In3B2N5 (R3m)

In3B2N5 was modelled from In3Ga2N5 (R3m; itself made from InN by substitution) by replacing Ga by B.

Structure relaxed by PBE in a DFT program. Also run on that structure: the hybrid HSE06 and r2SCAN+SOC.

Computing times, on virtual CPUs of a shared Intel Xeon (Granite Rapids) server
Method | k-points | One run
PBE | 8×8×8 | 69 s on 1 CPU
r2SCAN+SOC | 8×8×8 | 6.7 min on 2 CPUs
HSE06 | 5×5×5 | 4.9 min on 1 CPU
One run is the wall time to compute the 10-atom cell from scratch, at fixed geometry with those k-points, plus any analysis of its bands, orbitals and charges, which differs between methods.

A machine-learned potential finds that this structure, once disturbed, distorts and gains at least 375 meV per atom.

Property | Method and value
Band gap (eV) | PBE gives 0.41, HSE06 gives 1.38, r2SCAN+SOC gives 0.65
Formation energy (eV/atom) | PBE gives 0.287
Volume per atom (Å³) | PBE gives 11.92
Harmonic-mean electron mass (m_e) | PBE gives 0.088, r2SCAN+SOC gives 0.113
Harmonic-mean hole mass (m_e) | PBE gives 0.20, r2SCAN+SOC gives 0.25
Highest TO phonon at Γ (cm⁻¹) | PBE gives 1232

In PBE the gap is direct; the valence edge is mainly N p; the conduction edge is mainly N s, In s and N p. The machine-learned potential PET-OMAD-S disagrees on the formation energy, giving 0.110 eV/atom.

At 0 K, PBE finds it unstable, with imaginary vibration at the zone centre (down to 199i cm⁻¹). In PBE it is unstable against its elements.

The crystal is trigonal (R3m). Its primitive cell in POSCAR format:
In3B2N5
1.0
1.6059 0.9272 13.3394
-1.6059 0.9272 13.3394
0 -1.8544 13.3394
N B In
5 2 3
Direct
0.0596 0.0596 0.0596
0.4426 0.4426 0.4426
0.8541 0.8541 0.8541
0.2371 0.2371 0.2371
0.6474 0.6474 0.6474
0.4063 0.4063 0.4063
0.2009 0.2009 0.2009
0.0061 0.0061 0.0061
0.8007 0.8007 0.8007
0.5952 0.5952 0.5952